Relaxed structures: Ti2WC2

The amount of Mo in Ti2WC2 was varied, by putting it in place of one W atom in cells of 35 and 20 atoms. In each cell the atoms and the lattice relaxed.

Ti2WC2 (R3m), relaxed in rVV10 (VASP):
{"group": "R3m", "cell": {"a": 3.058, "c": 21.986}, "sites": [["C", "3a", 0, 0, 0.3928], ["C", "3a", 0, 0, 0.6085], ["Ti", "3a", 0, 0, 0.7784], ["Ti", "3a", 0, 0, 0.9998], ["W", "3a", 0, 0, 0.2205]]}

Ti2WC2 (R3m), relaxed in HISS (our DFT code):
{"group": "R3m", "cell": {"a": 3.003, "c": 21.71}, "sites": [["C", "3a", 0, 0, 0.3911], ["C", "3a", 0, 0, 0.6073], ["Ti", "3a", 0, 0, 0.0007], ["Ti", "3a", 0, 0, 0.2217], ["W", "3a", 0, 0, 0.7792]]}

Mo substituting for W in Ti2WC2 (R3m), 14.3% Mo, relaxed in r2SCAN (our DFT code):
{"group": "R3", "cell": {"a": 8.028, "c": 21.817}, "sites": [["C", "3a", 0, 0, 0.1061], ["C", "3a", 0, 0, 0.3217], ["C", "9b", 0.0473, 0.8091, 0.7728], ["C", "9b", 0.0476, 0.8095, 0.9882], ["C", "9b", 0.142, 0.4276, 0.1061], ["C", "9b", 0.1429, 0.4287, 0.3216], ["Mo", "3a", 0, 0, 0.4932], ["Ti", "3a", 0, 0, 0.7145], ["Ti", "3a", 0, 0, 0.9357], ["Ti", "9b", 0.0475, 0.8098, 0.3814], ["Ti", "9b", 0.0476, 0.8091, 0.6026], ["Ti", "9b", 0.1428, 0.4287, 0.9358], ["Ti", "9b", 0.1432, 0.4286, 0.7145], ["W", "9b", 0.0481, 0.8099, 0.16], ["W", "9b", 0.1425, 0.4286, 0.4933]]}

Mo substituting for W in Ti2WC2 (R3m), 14.3% Mo, relaxed in PBEsol (our DFT code):
{"group": "R3", "cell": {"a": 7.979, "c": 21.667}, "sites": [["C", "3a", 0, 0, 0.106], ["C", "3a", 0, 0, 0.3218], ["C", "9b", 0.0473, 0.8092, 0.7727], ["C", "9b", 0.0476, 0.8095, 0.9883], ["C", "9b", 0.1422, 0.4279, 0.106], ["C", "9b", 0.1429, 0.4287, 0.3216], ["Mo", "3a", 0, 0, 0.4928], ["Ti", "3a", 0, 0, 0.7145], ["Ti", "3a", 0, 0, 0.9359], ["Ti", "9b", 0.0476, 0.8097, 0.3813], ["Ti", "9b", 0.0477, 0.8092, 0.6027], ["Ti", "9b", 0.1428, 0.4287, 0.936], ["Ti", "9b", 0.1431, 0.4286, 0.7144], ["W", "9b", 0.0481, 0.8098, 0.16], ["W", "9b", 0.1424, 0.4286, 0.4933]]}

Mo substituting for W in Ti2WC2 (R3m), 14.3% Mo, relaxed in HSE06 (our DFT code):
{"group": "R3", "cell": {"a": 7.98, "c": 21.749}, "sites": [["C", "3a", 0, 0, 0.5355], ["C", "3a", 0, 0, 0.7515], ["C", "9b", 0.0475, 0.2379, 0.2023], ["C", "9b", 0.0476, 0.2387, 0.4182], ["C", "9b", 0.1425, 0.714, 0.7515], ["C", "9b", 0.1428, 0.7142, 0.5356], ["Mo", "3a", 0, 0, 0.3642], ["Ti", "3a", 0, 0, 0.1423], ["Ti", "3a", 0, 0, 0.9212], ["Ti", "9b", 0.0475, 0.238, 0.5878], ["Ti", "9b", 0.0478, 0.2381, 0.809], ["Ti", "9b", 0.1425, 0.7143, 0.9211], ["Ti", "9b", 0.1431, 0.7142, 0.1421], ["W", "9b", 0.0472, 0.2381, 0.0305], ["W", "9b", 0.1432, 0.7148, 0.3637]]}

Mo substituting for W in Ti2WC2 (R3m), 14.3% Mo, relaxed in HISS (our DFT code):
{"group": "R3", "cell": {"a": 7.948, "c": 21.693}, "sites": [["C", "3a", 0, 0, 0.1054], ["C", "3a", 0, 0, 0.3217], ["C", "9b", 0.0473, 0.8092, 0.7721], ["C", "9b", 0.0476, 0.8095, 0.9883], ["C", "9b", 0.1423, 0.428, 0.1054], ["C", "9b", 0.1429, 0.4287, 0.3216], ["Mo", "3a", 0, 0, 0.4931], ["Ti", "3a", 0, 0, 0.7149], ["Ti", "3a", 0, 0, 0.9359], ["Ti", "9b", 0.0475, 0.8098, 0.3818], ["Ti", "9b", 0.0477, 0.8092, 0.6027], ["Ti", "9b", 0.1428, 0.4287, 0.936], ["Ti", "9b", 0.143, 0.4285, 0.7149], ["W", "9b", 0.0482, 0.8098, 0.1601], ["W", "9b", 0.1425, 0.4285, 0.4934]]}

Mo substituting for W in Ti2WC2 (R3m), 25% Mo, relaxed in r2SCAN (our DFT code):
{"group": "R3m", "cell": {"a": 6.071, "c": 21.814}, "sites": [["C", "3a", 0, 0, 0.3918], ["C", "3a", 0, 0, 0.6074], ["C", "9b", 0, 0.5, 0.6073], ["C", "9b", 0.1674, 0.3348, 0.7252], ["Mo", "3a", 0, 0, 0.779], ["Ti", "3a", 0, 0, 0.2215], ["Ti", "3a", 0, 0, 0], ["Ti", "9b", 0.0006, 0.5003, 0.2216], ["Ti", "9b", 0.1668, 0.3336, 0.3338], ["W", "9b", 0.0005, 0.5002, 0.7789]]}

Mo substituting for W in Ti2WC2 (R3m), 25% Mo, relaxed in PBEsol (our DFT code):
{"group": "R3m", "cell": {"a": 6.033, "c": 21.661}, "sites": [["C", "3a", 0, 0, 0.3926], ["C", "3a", 0, 0, 0.6083], ["C", "9b", 0.001, 0.5005, 0.6083], ["C", "9b", 0.1667, 0.3334, 0.726], ["Mo", "3a", 0, 0, 0.2213], ["Ti", "3a", 0, 0, 0], ["Ti", "3a", 0, 0, 0.7783], ["Ti", "9b", 0.0002, 0.5001, 0.9996], ["Ti", "9b", 0.1669, 0.3339, 0.1115], ["W", "9b", 0.1669, 0.3338, 0.5544]]}

Mo substituting for W in Ti2WC2 (R3m), 25% Mo, relaxed in rVV10 (VASP):
{"group": "R3m", "cell": {"a": 6.119, "c": 21.976}, "sites": [["C", "3a", 0, 0, 0.3927], ["C", "3a", 0, 0, 0.6084], ["C", "9b", 0.0012, 0.5006, 0.6084], ["C", "9b", 0.1667, 0.3334, 0.7262], ["Mo", "3a", 0, 0, 0.2208], ["Ti", "3a", 0, 0, 0.0001], ["Ti", "3a", 0, 0, 0.7785], ["Ti", "9b", 0.0002, 0.5001, 0.9996], ["Ti", "9b", 0.1669, 0.3338, 0.1117], ["W", "9b", 0.1669, 0.3338, 0.554]]}

Mo substituting for W in Ti2WC2 (R3m), 25% Mo, relaxed in HSE06 (our DFT code):
{"group": "R3m", "cell": {"a": 6.033, "c": 21.746}, "sites": [["C", "3a", 0, 0, 0.3926], ["C", "3a", 0, 0, 0.6087], ["C", "9b", 0.0009, 0.5004, 0.6086], ["C", "9b", 0.1667, 0.3335, 0.726], ["Mo", "3a", 0, 0, 0.2211], ["Ti", "3a", 0, 0, 0.7783], ["Ti", "3a", 0, 0, 0.9997], ["Ti", "9b", 0.0003, 0.5001, 0.9993], ["Ti", "9b", 0.1669, 0.3338, 0.1116], ["W", "9b", 0.1669, 0.3337, 0.5543]]}

Mo substituting for W in Ti2WC2 (R3m), 25% Mo, relaxed in HISS (our DFT code):
{"group": "R3m", "cell": {"a": 6.008, "c": 21.697}, "sites": [["C", "3a", 0, 0, 0.3911], ["C", "3a", 0, 0, 0.6074], ["C", "9b", 0.0002, 0.5001, 0.6073], ["C", "9b", 0.1671, 0.3342, 0.7245], ["Mo", "3a", 0, 0, 0.779], ["Ti", "3a", 0, 0, 0.0004], ["Ti", "3a", 0, 0, 0.2216], ["Ti", "9b", 0.0005, 0.5003, 0.2217], ["Ti", "9b", 0.1668, 0.3336, 0.3342], ["W", "9b", 0.0004, 0.5002, 0.7791]]}
